Relaxed structures: HgTe

Biaxial strain was applied to HgTe in the (11-20) plane. Positive strain is tensile. The atoms and the rest of the lattice relaxed, so that the only stress is the imposed one.

HgTe (P63mc), relaxed in PBE (VASP):
{"group": "P6_3mc", "cell": {"a": 4.701, "c": 7.718}, "sites": [["Hg", "2b", "1/3", "2/3", 0.4993], ["Te", "2b", "1/3", "2/3", 0.1248]]}

HgTe (P63mc), -1.2% biaxial strain in the (11-20) plane, relaxed in PBE (VASP):
{"group": "Cmc2_1", "cell": {"a": 4.757, "b": 8.045, "c": 7.625}, "sites": [["Hg", "4a", 0, 0.3345, 0.4995], ["Te", "4a", 0, 0.329, 0.8763]]}

HgTe (P63mc), -1.2% biaxial strain in the (11-20) plane, relaxed in BLYP (SIESTA):
{"group": "Cmc2_1", "cell": {"a": 4.896, "b": 8.299, "c": 7.846}, "sites": [["Hg", "4a", 0, 0.3348, 0.4993], ["Te", "4a", 0, 0.3291, 0.8765]]}

HgTe (P63mc), +1.2% biaxial strain in the (11-20) plane, relaxed in PBE (VASP):
{"group": "Cmc2_1", "cell": {"a": 4.649, "b": 8.24, "c": 7.81}, "sites": [["Hg", "4a", 0, 0.3328, 0.0017], ["Te", "4a", 0, 0.3368, 0.3742]]}

HgTe (P63mc), +1.2% biaxial strain in the (11-20) plane, relaxed in BLYP (SIESTA):
{"group": "Cmc2_1", "cell": {"a": 4.794, "b": 8.501, "c": 8.036}, "sites": [["Hg", "4a", 0, 0.3317, 0.0013], ["Te", "4a", 0, 0.3375, 0.3746]]}

HgTe (P63mc), +2.4% biaxial strain in the (11-20) plane, relaxed in PBE (VASP):
{"group": "Cmc2_1", "cell": {"a": 4.604, "b": 8.338, "c": 7.903}, "sites": [["Hg", "4a", 0, 0.3322, 0.0026], ["Te", "4a", 0, 0.3397, 0.3733]]}

HgTe (P63mc), +2.4% biaxial strain in the (11-20) plane, relaxed in r2SCAN (GPAW):
{"group": "Cmc2_1", "cell": {"a": 4.537, "b": 8.233, "c": 7.807}, "sites": [["Hg", "4a", 0, 0.3317, 0.0031], ["Te", "4a", 0, 0.3408, 0.3728]]}

HgTe (P63mc), +2.4% biaxial strain in the (11-20) plane, relaxed in BLYP (SIESTA):
{"group": "Cmc2_1", "cell": {"a": 4.745, "b": 8.602, "c": 8.132}, "sites": [["Hg", "4a", 0, 0.3332, 0.0024], ["Te", "4a", 0, 0.3392, 0.3735]]}

HgTe (P63mc), +2.4% biaxial strain in the (11-20) plane, other dimensions held, relaxed in PBE (VASP):
{"group": "Cmc2_1", "cell": {"a": 4.701, "b": 8.338, "c": 7.903}, "sites": [["Hg", "4a", 0, 0.3325, 0.0014], ["Te", "4a", 0, 0.3368, 0.3744]]}

HgTe (P63mc), +2.4% biaxial strain in the (11-20) plane, other dimensions held, relaxed in BLYP (SIESTA):
{"group": "Cmc2_1", "cell": {"a": 4.85, "b": 8.602, "c": 8.132}, "sites": [["Hg", "4a", 0, 0.3327, 0.001], ["Te", "4a", 0, 0.3368, 0.3748]]}
